Relaxed structures: Ta5VN6

A uniaxial stress strained Ta5VN6 along [1-100]. Positive strain is tensile. The atoms and the rest of the lattice relaxed, so that the only stress is the imposed one.

Ta5VN6 (P-6), relaxed in PBEsol (VASP):
{"group": "P-6", "cell": {"a": 5.145, "c": 5.709}, "sites": [["N", "6l", 0.0593, 0.3299, 0.2539], ["Ta", "1a", 0, 0, 0], ["Ta", "1c", "1/3", "2/3", 0], ["Ta", "1d", "1/3", "2/3", 0.5], ["Ta", "2i", "2/3", "1/3", 0.249], ["V", "1b", 0, 0, 0.5]]}

Ta5VN6 (P-6), -0.5% uniaxial strain along [1-100], relaxed in r2SCAN (VASP):
{"group": "Pm", "cell": {"a": 5.155, "b": 5.747, "c": 5.155, "beta": 119.66}, "sites": [["N", "2c", 0.059, 0.2533, 0.3313], ["N", "2c", 0.2725, 0.2534, 0.9416], ["N", "2c", 0.6693, 0.2533, 0.7279], ["Ta", "1a", 0.3333, 0, 0.6664], ["Ta", "1a", 0.9997, 0, 0.9999], ["Ta", "1b", 0.3332, 0.5, 0.6665], ["Ta", "2c", 0.6662, 0.2482, 0.3327], ["V", "1b", 0.9999, 0.5, 0.0001]]}

Ta5VN6 (P-6), -0.5% uniaxial strain along [1-100], relaxed in PBEsol (VASP):
{"group": "Pm", "cell": {"a": 5.128, "b": 5.713, "c": 5.128, "beta": 119.66}, "sites": [["N", "2c", 0.0599, 0.254, 0.3302], ["N", "2c", 0.2705, 0.254, 0.9408], ["N", "2c", 0.6704, 0.254, 0.7299], ["Ta", "1a", 0.3333, 0, 0.6663], ["Ta", "1a", 0.9996, 0, 0.9999], ["Ta", "1b", 0.3332, 0.5, 0.6665], ["Ta", "2c", 0.6662, 0.2491, 0.3327], ["V", "1b", 0.9999, 0.5, 0.0001]]}

Ta5VN6 (P-6), +0.5% uniaxial strain along [1-100], relaxed in r2SCAN (VASP):
{"group": "Pm", "cell": {"a": 5.163, "b": 5.739, "c": 5.189, "beta": 119.83}, "sites": [["N", "2c", 0.3308, 0.2532, 0.2728], ["N", "2c", 0.727, 0.2532, 0.0583], ["N", "2c", 0.9414, 0.2532, 0.6688], ["Ta", "1a", 0.0001, 0, 0.9997], ["Ta", "1a", 0.667, 0, 0.3336], ["Ta", "1b", 0.6668, 0.5, 0.3333], ["Ta", "2c", 0.3339, 0.2481, 0.6668], ["V", "1b", 0.9999, 0.5, 0.9998]]}

Ta5VN6 (P-6), +0.5% uniaxial strain along [1-100], relaxed in PBEsol (VASP):
{"group": "Pm", "cell": {"a": 5.135, "b": 5.705, "c": 5.162, "beta": 119.83}, "sites": [["N", "2c", 0.3296, 0.2539, 0.2709], ["N", "2c", 0.729, 0.2539, 0.0591], ["N", "2c", 0.9406, 0.2539, 0.67], ["Ta", "1a", 0.0001, 0, 0.9997], ["Ta", "1a", 0.667, 0, 0.3337], ["Ta", "1b", 0.6668, 0.5, 0.3334], ["Ta", "2c", 0.3339, 0.249, 0.6668], ["V", "1b", 0.9999, 0.5, 0.9998]]}

Ta5VN6 (P-6), +1% uniaxial strain along [1-100], relaxed in r2SCAN (VASP):
{"group": "Pm", "cell": {"a": 5.153, "b": 5.736, "c": 5.206, "beta": 119.66}, "sites": [["N", "2c", 0.3305, 0.2531, 0.2731], ["N", "2c", 0.7266, 0.2532, 0.0581], ["N", "2c", 0.9413, 0.2531, 0.6687], ["Ta", "1a", 0.0001, 0, 0.9995], ["Ta", "1a", 0.6673, 0, 0.3339], ["Ta", "1b", 0.6669, 0.5, 0.3333], ["Ta", "2c", 0.3345, 0.2481, 0.6669], ["V", "1b", 0.9998, 0.5, 0.9997]]}

Ta5VN6 (P-6), +1% uniaxial strain along [1-100], relaxed in PBEsol (VASP):
{"group": "Pm", "cell": {"a": 5.125, "b": 5.701, "c": 5.179, "beta": 119.66}, "sites": [["N", "2c", 0.3294, 0.2538, 0.2711], ["N", "2c", 0.7285, 0.2539, 0.0589], ["N", "2c", 0.9405, 0.2538, 0.6698], ["Ta", "1a", 0.0002, 0, 0.9994], ["Ta", "1a", 0.6673, 0, 0.334], ["Ta", "1b", 0.667, 0.5, 0.3334], ["Ta", "2c", 0.3345, 0.249, 0.6669], ["V", "1b", 0.9998, 0.5, 0.9996]]}

Ta5VN6 (P-6), +1% uniaxial strain along [1-100], other dimensions held, relaxed in r2SCAN (VASP):
{"group": "Pm", "cell": {"a": 5.172, "b": 5.744, "c": 5.211, "beta": 119.75}, "sites": [["N", "2c", 0.3309, 0.253, 0.2734], ["N", "2c", 0.7264, 0.2531, 0.0579], ["N", "2c", 0.9417, 0.253, 0.6686], ["Ta", "1a", 0.0001, 0, 0.9996], ["Ta", "1a", 0.6671, 0, 0.3338], ["Ta", "1b", 0.6668, 0.5, 0.3333], ["Ta", "2c", 0.3342, 0.248, 0.6668], ["V", "1b", 0.9998, 0.5, 0.9998]]}

Ta5VN6 (P-6), +1% uniaxial strain along [1-100], other dimensions held, relaxed in PBEsol (VASP):
{"group": "Pm", "cell": {"a": 5.145, "b": 5.709, "c": 5.183, "beta": 119.75}, "sites": [["N", "2c", 0.3297, 0.2537, 0.2715], ["N", "2c", 0.7283, 0.2538, 0.0587], ["N", "2c", 0.9408, 0.2537, 0.6697], ["Ta", "1a", 0.0001, 0, 0.9996], ["Ta", "1a", 0.6671, 0, 0.3338], ["Ta", "1b", 0.6669, 0.5, 0.3334], ["Ta", "2c", 0.3342, 0.2489, 0.6668], ["V", "1b", 0.9998, 0.5, 0.9997]]}
